Relaxed structures: Ba2CaTeO6

The outermost plane of O on both faces of a (110) film of Ba2CaTeO6 was replaced by S or Se. The film has 40 atoms in its cell. They relaxed, at the in-plane lattice that an earlier step gave it.

A (110) film of Ba2CaTeO6, about 12 Å thick, relaxed in PBEsol:
40
Lattice="5.9178 0 0 0 8.369 0 0 0 24.6136" pbc="T T F"
O 1.465 0 6.713
O 4.453 0 6.713
Te 2.959 0 7.854
Ba 0 1.801 7.935
Ba 0 6.568 7.935
O 2.959 1.978 7.982
Ca 2.959 4.184 7.962
O 2.959 6.391 7.982
O 1.337 4.184 9.336
O 4.581 4.184 9.336
O 1.619 0 9.36
O 4.299 0 9.36
Te 0 4.184 10.741
Ba 2.959 2.032 10.798
O 0 2.25 10.754
O 0 6.119 10.754
Ba 2.959 6.337 10.798
Ca 0 0 10.933
O 1.379 4.184 12.092
O 4.539 4.184 12.092
O 1.58 0 12.522
O 4.337 0 12.522
Ca 2.959 4.184 13.681
Ba 0 2.152 13.816
Ba 0 6.217 13.816
Te 2.959 0 13.873
O 2.959 1.935 13.86
O 2.959 6.434 13.86
O 1.622 0 15.278
O 4.296 0 15.278
O 1.34 4.184 15.254
O 4.578 4.184 15.254
O 0 2.207 16.632
O 0 6.162 16.632
Ca 0 0 16.652
Ba 2.959 2.383 16.678
Ba 2.959 5.986 16.678
Te 0 4.184 16.76
O 1.494 4.184 17.901
O 4.424 4.184 17.901

A (110) film of Ba2CaTeO6, about 12 Å thick, with S for the outermost O, relaxed in PBEsol:
40
Lattice="5.9178 0 0 0 8.369 0 0 0 24.1878" pbc="T T F"
S 1.046 0 5.595
S 4.872 0 5.595
Te 2.959 0 7.596
Ca 2.959 4.184 7.719
Ba 0 1.919 7.796
Ba 0 6.45 7.796
O 2.959 2.045 7.87
O 2.959 6.324 7.87
O 1.54 0 9.031
O 4.378 0 9.031
O 1.333 4.184 9.16
O 4.584 4.184 9.16
Ba 2.959 2.06 10.56
O 0 2.25 10.576
Te 0 4.184 10.57
O 0 6.119 10.576
Ba 2.959 6.309 10.56
Ca 0 0 10.7
O 1.378 4.184 11.916
O 4.54 4.184 11.916
O 1.581 0 12.272
O 4.336 0 12.272
Ca 2.959 4.184 13.488
Te 2.959 0 13.618
O 2.959 1.935 13.611
Ba 0 2.124 13.628
Ba 0 6.245 13.628
O 2.959 6.434 13.611
O 1.625 0 15.028
O 4.292 0 15.028
O 1.419 4.184 15.157
O 4.499 4.184 15.157
O 0 2.14 16.317
O 0 6.229 16.317
Ba 2.959 2.266 16.391
Ba 2.959 6.103 16.391
Ca 0 0 16.469
Te 0 4.184 16.592
S 1.913 4.184 18.593
S 4.005 4.184 18.593

A (110) film of Ba2CaTeO6, about 12 Å thick, with Se for the outermost O, relaxed in PBEsol:
40
Lattice="5.9178 0 0 0 8.369 0 0 0 24.1878" pbc="T T F"
Se 1.189 0 5.378
Se 4.728 0 5.378
Te 2.959 0 7.611
Ca 2.959 4.184 7.699
Ba 0 1.915 7.791
Ba 0 6.454 7.791
O 2.959 2.047 7.889
O 2.959 6.322 7.889
O 1.524 0 9.04
O 4.394 0 9.04
O 1.329 4.184 9.141
O 4.589 4.184 9.141
Ba 2.959 2.064 10.559
O 0 2.25 10.566
Te 0 4.184 10.556
O 0 6.119 10.566
Ba 2.959 6.305 10.559
Ca 0 0 10.711
O 1.38 4.184 11.901
O 4.538 4.184 11.901
O 1.579 0 12.287
O 4.339 0 12.287
Ca 2.959 4.184 13.476
Te 2.959 0 13.632
O 2.959 1.934 13.622
Ba 0 2.121 13.628
Ba 0 6.248 13.628
O 2.959 6.435 13.622
O 1.63 0 15.047
O 4.288 0 15.047
O 1.435 4.184 15.148
O 4.482 4.184 15.148
O 0 2.138 16.299
O 0 6.231 16.299
Ba 2.959 2.27 16.397
Ba 2.959 6.099 16.397
Ca 0 0 16.489
Te 0 4.184 16.577
Se 1.77 4.184 18.81
Se 4.148 4.184 18.81
